Relaxed structures: Sr4CaTe5

In Sr4CaTe5, every Ca atom was replaced by Mg or Ba. Each began in the structure of Sr4CaTe5, and the atoms and the lattice relaxed within its symmetry.

Sr4CaTe5 (I4/mmm), relaxed in r2SCAN:
{"group": "I4/mmm", "cell": {"a": 4.703, "c": 33.186}, "sites": [["Ca", "2a", 0, 0, 0], ["Sr", "4e", 0, 0, 0.199], ["Sr", "4e", 0, 0, 0.4012], ["Te", "2b", 0, 0, 0.5], ["Te", "4e", 0, 0, 0.0973], ["Te", "4e", 0, 0, 0.3002]]}

Sr4CaTe5 (I4/mmm), relaxed in PBEsol:
{"group": "I4/mmm", "cell": {"a": 4.635, "c": 32.702}, "sites": [["Ca", "2a", 0, 0, 0], ["Sr", "4e", 0, 0, 0.199], ["Sr", "4e", 0, 0, 0.4011], ["Te", "2b", 0, 0, 0.5], ["Te", "4e", 0, 0, 0.0973], ["Te", "4e", 0, 0, 0.3002]]}

Sr4CaTe5 (I4/mmm), relaxed in r2SCAN+rVV10:
{"group": "I4/mmm", "cell": {"a": 4.676, "c": 32.996}, "sites": [["Ca", "2a", 0, 0, 0], ["Sr", "4e", 0, 0, 0.199], ["Sr", "4e", 0, 0, 0.4011], ["Te", "2b", 0, 0, 0.5], ["Te", "4e", 0, 0, 0.0974], ["Te", "4e", 0, 0, 0.3002]]}

Sr4MgTe5 (I4/mmm), unstable to distortion according to a learned potential, relaxed in r2SCAN+rVV10:
{"group": "I4/mmm", "cell": {"a": 4.651, "c": 32.456}, "sites": [["Mg", "2a", 0, 0, 0], ["Sr", "4e", 0, 0, 0.1973], ["Sr", "4e", 0, 0, 0.4026], ["Te", "2b", 0, 0, 0.5], ["Te", "4e", 0, 0, 0.0929], ["Te", "4e", 0, 0, 0.3003]]}

Sr4BaTe5 (I4/mmm), relaxed in PBEsol:
{"group": "I4/mmm", "cell": {"a": 4.729, "c": 33.358}, "sites": [["Ba", "2a", 0, 0, 0], ["Sr", "4e", 0, 0, 0.201], ["Sr", "4e", 0, 0, 0.3986], ["Te", "2b", 0, 0, 0.5], ["Te", "4e", 0, 0, 0.1026], ["Te", "4e", 0, 0, 0.2997]]}

Sr4BaTe5 (I4/mmm), relaxed in r2SCAN+rVV10:
{"group": "I4/mmm", "cell": {"a": 4.773, "c": 33.672}, "sites": [["Ba", "2a", 0, 0, 0], ["Sr", "4e", 0, 0, 0.201], ["Sr", "4e", 0, 0, 0.3986], ["Te", "2b", 0, 0, 0.5], ["Te", "4e", 0, 0, 0.1026], ["Te", "4e", 0, 0, 0.2997]]}
